Tetragonal Sr4Hf3ZrO12 from first principles

Sr4Hf3ZrO12 was built from SrHfO3 (Pm-3m) by relaxing it anew from a structure of space group I4/mcm, then replacing 25% of the Hf by Zr in an ordered pattern.

How was it computed?
VASP relaxed the cell in PBEsol, with PBE PAW potentials (O, Sr_sv, Zr_sv, Hf_pv), a 520 eV cutoff, Gaussian smearing of 0.02 eV. That geometry also served for the hybrid HSE06@PBE (GPAW). A copy was also relaxed with the machine-learned potential SevenNet-0.

Computing times, on virtual CPUs of a shared server
Method | k-points | One run
PBEsol (VASP) | 4×4×3 | not given
r2SCAN (VASP) | 4×4×3 | not given
HSE06@PBE (GPAW) | 2×2×2 | 3.9 min on 6 CPUs
SevenNet-0 | n/a | under 1 s on 1 CPU
One run is the wall time to compute the 20-atom cell from scratch, at fixed geometry with those k-points, plus any analysis of its bands, orbitals and charges, which differs between methods.

What does the calculation predict?
Property | PBEsol | HSE06@PBE | SevenNet-0
Band gap (eV) | 3.95 | 5.83 | n/a
Formation energy (eV/atom) | −3.480 | n/a | −3.385
Volume per atom (Å³) | 13.51 | n/a | 14.04
Harmonic-mean electron mass (m_e) | 0.648 | n/a | n/a

In PBEsol the gap is indirect; the valence edge is mainly O p; the conduction edge is mainly Hf d and Zr d.

What is known of its stability?
At 0 K, SevenNet-0 finds it unstable, with imaginary vibration at the zone centre (down to 80i cm⁻¹).

Where are the atoms?
The crystal is tetragonal (P4/m). Its primitive cell in extended XYZ format, in Å:
20
Lattice="0 5.7165 0 5.7165 0 0 0 0 -8.2702" pbc="T T T"
O 1.119 3.977 0
O 3.947 1.104 -4.135
O 1.739 1.119 0
O 4.612 3.947 -4.135
O 1.104 1.769 -4.135
O 3.977 4.597 0
O 1.769 4.612 -4.135
O 4.597 1.739 0
O 0 0 -2.057
O 2.858 2.858 -6.204
O 0 0 -6.213
O 2.858 2.858 -2.067
Sr 2.858 0 -6.21
Sr 0 2.858 -2.061
Sr 0 2.858 -6.21
Sr 2.858 0 -2.061
Zr 0 0 -4.135
Hf 2.858 2.858 0
Hf 0 0 0
Hf 2.858 2.858 -4.135